Relaxed structures: HfB2

In HfB2, one Hf atom in 8 was replaced by Sc or V. All runs used one cell of 24 atoms, in which the atoms and the lattice relaxed.

Sc substituting for Hf in HfB2 (P6/mmm), 1 in 8, relaxed in r2SCAN (VASP):
{"group": "P6/mmm", "cell": {"a": 6.269, "c": 6.961}, "sites": [["B", "4h", "1/3", "2/3", 0.2508], ["B", "12o", 0.1665, 0.3331, 0.2498], ["Hf", "1b", 0, 0, 0.5], ["Hf", "3f", 0, 0.5, 0], ["Hf", "3g", 0, 0.5, 0.5], ["Sc", "1a", 0, 0, 0]]}

Sc substituting for Hf in HfB2 (P6/mmm), 1 in 8, relaxed in PBEsol (GPAW):
{"group": "P6/mmm", "cell": {"a": 6.26, "c": 6.913}, "sites": [["B", "4h", "1/3", "2/3", 0.2506], ["B", "12o", 0.1664, 0.3328, 0.2494], ["Hf", "1b", 0, 0, 0.5], ["Hf", "3f", 0, 0.5, 0], ["Hf", "3g", 0, 0.5, 0.5], ["Sc", "1a", 0, 0, 0]]}

V substituting for Hf in HfB2 (P6/mmm), 1 in 8, relaxed in r2SCAN (VASP):
{"group": "P6/mmm", "cell": {"a": 6.23, "c": 6.878}, "sites": [["B", "4h", "1/3", "2/3", 0.2471], ["B", "12o", 0.1651, 0.3302, 0.2464], ["Hf", "1b", 0, 0, 0.5], ["Hf", "3f", 0, 0.5, 0], ["Hf", "3g", 0, 0.5, 0.5], ["V", "1a", 0, 0, 0]]}

V substituting for Hf in HfB2 (P6/mmm), 1 in 8, relaxed in PBEsol (GPAW):
{"group": "P6/mmm", "cell": {"a": 6.227, "c": 6.831}, "sites": [["B", "4h", "1/3", "2/3", 0.2473], ["B", "12o", 0.1651, 0.3302, 0.246], ["Hf", "1b", 0, 0, 0.5], ["Hf", "3f", 0, 0.5, 0], ["Hf", "3g", 0, 0.5, 0.5], ["V", "1a", 0, 0, 0]]}
